Relaxed structures: Si2CSn

Biaxial strain was applied to Si2CSn in the (010) plane. Positive strain is tensile. Indices refer to the conventional cell of the ordered crystal (Fmm2). The atoms and the rest of the lattice relaxed, so that the only stress is the imposed one.

Si2CSn (Fmm2), relaxed in BEEF-vdW (VASP):
{"group": "Fmm2", "cell": {"a": 3.711, "b": 8.999, "c": 9.152}, "sites": [["C", "4a", 0, 0, 0.1526], ["Si", "8c", 0, 0.172, 0.0277], ["Sn", "4a", 0, 0, 0.792]]}

Si2CSn (Fmm2), relaxed in WC (GPAW):
{"group": "Fmm2", "cell": {"a": 3.667, "b": 8.944, "c": 9.042}, "sites": [["C", "4a", 0, 0, 0.1545], ["Si", "8c", 0, 0.1712, 0.0271], ["Sn", "4a", 0, 0, 0.7912]]}

Si2CSn (Fmm2), relaxed in HISS (our DFT code):
{"group": "Fmm2", "cell": {"a": 3.646, "b": 8.897, "c": 8.994}, "sites": [["C", "4a", 0, 0, 0.1553], ["Si", "8c", 0, 0.1709, 0.0268], ["Sn", "4a", 0, 0, 0.7912]]}

Si2CSn (Fmm2), relaxed in HSE06 (VASP):
{"group": "Fmm2", "cell": {"a": 3.665, "b": 8.926, "c": 9.039}, "sites": [["C", "4a", 0, 0, 0.155], ["Si", "8c", 0, 0.1712, 0.0269], ["Sn", "4a", 0, 0, 0.7912]]}

Si2CSn (Fmm2), -3% biaxial strain in the (010) plane, relaxed in r2SCAN (our DFT code):
{"group": "Fmm2", "cell": {"a": 3.567, "b": 9.121, "c": 8.797}, "sites": [["C", "4a", 0, 0, 0.152], ["Si", "8c", 0, 0.1712, 0.0276], ["Sn", "4a", 0, 0, 0.7928]]}

Si2CSn (Fmm2), -3% biaxial strain in the (010) plane, relaxed in PBEsol (VASP):
{"group": "Fmm2", "cell": {"a": 3.557, "b": 9.118, "c": 8.774}, "sites": [["C", "4a", 0, 0, 0.1521], ["Si", "8c", 0, 0.1709, 0.0276], ["Sn", "4a", 0, 0, 0.7926]]}

Si2CSn (Fmm2), -3% biaxial strain in the (010) plane, relaxed in BEEF-vdW (VASP):
{"group": "Fmm2", "cell": {"a": 3.6, "b": 9.152, "c": 8.877}, "sites": [["C", "4a", 0, 0, 0.1511], ["Si", "8c", 0, 0.1718, 0.028], ["Sn", "4a", 0, 0, 0.793]]}

Si2CSn (Fmm2), -3% biaxial strain in the (010) plane, relaxed in HISS (our DFT code):
{"group": "Fmm2", "cell": {"a": 3.534, "b": 9.051, "c": 8.727}, "sites": [["C", "4a", 0, 0, 0.1534], ["Si", "8c", 0, 0.1708, 0.0272], ["Sn", "4a", 0, 0, 0.7921]]}

Si2CSn (Fmm2), -3% biaxial strain in the (010) plane, relaxed in HSE06 (VASP):
{"group": "Fmm2", "cell": {"a": 3.553, "b": 9.084, "c": 8.772}, "sites": [["C", "4a", 0, 0, 0.153], ["Si", "8c", 0, 0.1712, 0.0274], ["Sn", "4a", 0, 0, 0.7922]]}

Si2CSn (Fmm2), -1.5% biaxial strain in the (010) plane, relaxed in r2SCAN (our DFT code):
{"group": "Fmm2", "cell": {"a": 3.622, "b": 9.034, "c": 8.933}, "sites": [["C", "4a", 0, 0, 0.8469], ["Si", "8c", 0, 0.1714, 0.9726], ["Sn", "4a", 0, 0, 0.2079]]}

Si2CSn (Fmm2), -1.5% biaxial strain in the (010) plane, relaxed in PBEsol (VASP):
{"group": "Fmm2", "cell": {"a": 3.612, "b": 9.026, "c": 8.91}, "sites": [["C", "4a", 0, 0, 0.1534], ["Si", "8c", 0, 0.171, 0.0274], ["Sn", "4a", 0, 0, 0.7918]]}

Si2CSn (Fmm2), -1.5% biaxial strain in the (010) plane, relaxed in BEEF-vdW (VASP):
{"group": "Fmm2", "cell": {"a": 3.655, "b": 9.071, "c": 9.015}, "sites": [["C", "4a", 0, 0, 0.152], ["Si", "8c", 0, 0.1719, 0.0278], ["Sn", "4a", 0, 0, 0.7924]]}

Si2CSn (Fmm2), -1.5% biaxial strain in the (010) plane, relaxed in HISS (our DFT code):
{"group": "Fmm2", "cell": {"a": 3.589, "b": 8.967, "c": 8.862}, "sites": [["C", "4a", 0, 0, 0.1546], ["Si", "8c", 0, 0.1709, 0.027], ["Sn", "4a", 0, 0, 0.7915]]}

Si2CSn (Fmm2), -1.5% biaxial strain in the (010) plane, relaxed in HSE06 (VASP):
{"group": "Fmm2", "cell": {"a": 3.608, "b": 8.998, "c": 8.907}, "sites": [["C", "4a", 0, 0, 0.1541], ["Si", "8c", 0, 0.1713, 0.0272], ["Sn", "4a", 0, 0, 0.7915]]}

Si2CSn (Fmm2), +1.5% biaxial strain in the (010) plane, relaxed in r2SCAN (our DFT code):
{"group": "Fmm2", "cell": {"a": 3.733, "b": 8.883, "c": 9.205}, "sites": [["C", "4a", 0, 0, 0.1545], ["Si", "8c", 0, 0.1716, 0.0271], ["Sn", "4a", 0, 0, 0.7912]]}

Si2CSn (Fmm2), +1.5% biaxial strain in the (010) plane, relaxed in PBEsol (VASP):
{"group": "Fmm2", "cell": {"a": 3.722, "b": 8.853, "c": 9.181}, "sites": [["C", "4a", 0, 0, 0.1551], ["Si", "8c", 0, 0.1712, 0.0271], ["Sn", "4a", 0, 0, 0.7907]]}

Si2CSn (Fmm2), +1.5% biaxial strain in the (010) plane, relaxed in BEEF-vdW (VASP):
{"group": "Fmm2", "cell": {"a": 3.767, "b": 8.929, "c": 9.289}, "sites": [["C", "4a", 0, 0, 0.1531], ["Si", "8c", 0, 0.1722, 0.0276], ["Sn", "4a", 0, 0, 0.7916]]}

Si2CSn (Fmm2), +1.5% biaxial strain in the (010) plane, relaxed in HISS (our DFT code):
{"group": "Fmm2", "cell": {"a": 3.698, "b": 8.829, "c": 9.132}, "sites": [["C", "4a", 0, 0, 0.1559], ["Si", "8c", 0, 0.171, 0.0265], ["Sn", "4a", 0, 0, 0.791]]}

Si2CSn (Fmm2), +1.5% biaxial strain in the (010) plane, relaxed in HSE06 (VASP):
{"group": "Fmm2", "cell": {"a": 3.718, "b": 8.859, "c": 9.179}, "sites": [["C", "4a", 0, 0, 0.1554], ["Si", "8c", 0, 0.1714, 0.0267], ["Sn", "4a", 0, 0, 0.7911]]}

Si2CSn (Fmm2), +3% biaxial strain in the (010) plane, relaxed in r2SCAN (our DFT code):
{"group": "Fmm2", "cell": {"a": 3.788, "b": 8.812, "c": 9.341}, "sites": [["C", "4a", 0, 0, 0.1548], ["Si", "8c", 0, 0.1717, 0.0271], ["Sn", "4a", 0, 0, 0.791]]}

Si2CSn (Fmm2), +3% biaxial strain in the (010) plane, relaxed in PBEsol (VASP):
{"group": "Fmm2", "cell": {"a": 3.777, "b": 8.775, "c": 9.317}, "sites": [["C", "4a", 0, 0, 0.1556], ["Si", "8c", 0, 0.1714, 0.027], ["Sn", "4a", 0, 0, 0.7904]]}

Si2CSn (Fmm2), +3% biaxial strain in the (010) plane, relaxed in BEEF-vdW (VASP):
{"group": "Fmm2", "cell": {"a": 3.822, "b": 8.861, "c": 9.426}, "sites": [["C", "4a", 0, 0, 0.1533], ["Si", "8c", 0, 0.1723, 0.0277], ["Sn", "4a", 0, 0, 0.7914]]}

Si2CSn (Fmm2), +3% biaxial strain in the (010) plane, relaxed in WC (GPAW):
{"group": "Fmm2", "cell": {"a": 3.777, "b": 8.78, "c": 9.313}, "sites": [["C", "4a", 0, 0, 0.1557], ["Si", "8c", 0, 0.1715, 0.027], ["Sn", "4a", 0, 0, 0.7904]]}

Si2CSn (Fmm2), +3% biaxial strain in the (010) plane, relaxed in HISS (our DFT code):
{"group": "Fmm2", "cell": {"a": 3.753, "b": 8.758, "c": 9.267}, "sites": [["C", "4a", 0, 0, 0.1564], ["Si", "8c", 0, 0.1712, 0.0264], ["Sn", "4a", 0, 0, 0.7908]]}

Si2CSn (Fmm2), +3% biaxial strain in the (010) plane, relaxed in HSE06 (VASP):
{"group": "Fmm2", "cell": {"a": 3.773, "b": 8.788, "c": 9.314}, "sites": [["C", "4a", 0, 0, 0.1559], ["Si", "8c", 0, 0.1715, 0.0266], ["Sn", "4a", 0, 0, 0.7908]]}

Si2CSn (Fmm2), +3% biaxial strain in the (010) plane, other dimensions held, relaxed in r2SCAN (our DFT code):
{"group": "Fmm2", "cell": {"a": 3.788, "b": 8.957, "c": 9.341}, "sites": [["C", "4a", 0, 0, 0.1537], ["Si", "8c", 0, 0.1716, 0.0275], ["Sn", "4a", 0, 0, 0.7912]]}

Si2CSn (Fmm2), +3% biaxial strain in the (010) plane, other dimensions held, relaxed in PBEsol (VASP):
{"group": "Fmm2", "cell": {"a": 3.777, "b": 8.938, "c": 9.317}, "sites": [["C", "4a", 0, 0, 0.1542], ["Si", "8c", 0, 0.1713, 0.0276], ["Sn", "4a", 0, 0, 0.7907]]}

Si2CSn (Fmm2), +3% biaxial strain in the (010) plane, other dimensions held, relaxed in BEEF-vdW (VASP):
{"group": "Fmm2", "cell": {"a": 3.822, "b": 8.999, "c": 9.426}, "sites": [["C", "4a", 0, 0, 0.1522], ["Si", "8c", 0, 0.1722, 0.0281], ["Sn", "4a", 0, 0, 0.7916]]}

Si2CSn (Fmm2), +3% biaxial strain in the (010) plane, other dimensions held, relaxed in HISS (our DFT code):
{"group": "Fmm2", "cell": {"a": 3.753, "b": 8.898, "c": 9.267}, "sites": [["C", "4a", 0, 0, 0.1553], ["Si", "8c", 0, 0.171, 0.0268], ["Sn", "4a", 0, 0, 0.791]]}

Si2CSn (Fmm2), +3% biaxial strain in the (010) plane, other dimensions held, relaxed in HSE06 (VASP):
{"group": "Fmm2", "cell": {"a": 3.773, "b": 8.93, "c": 9.314}, "sites": [["C", "4a", 0, 0, 0.1548], ["Si", "8c", 0, 0.1714, 0.0271], ["Sn", "4a", 0, 0, 0.7911]]}
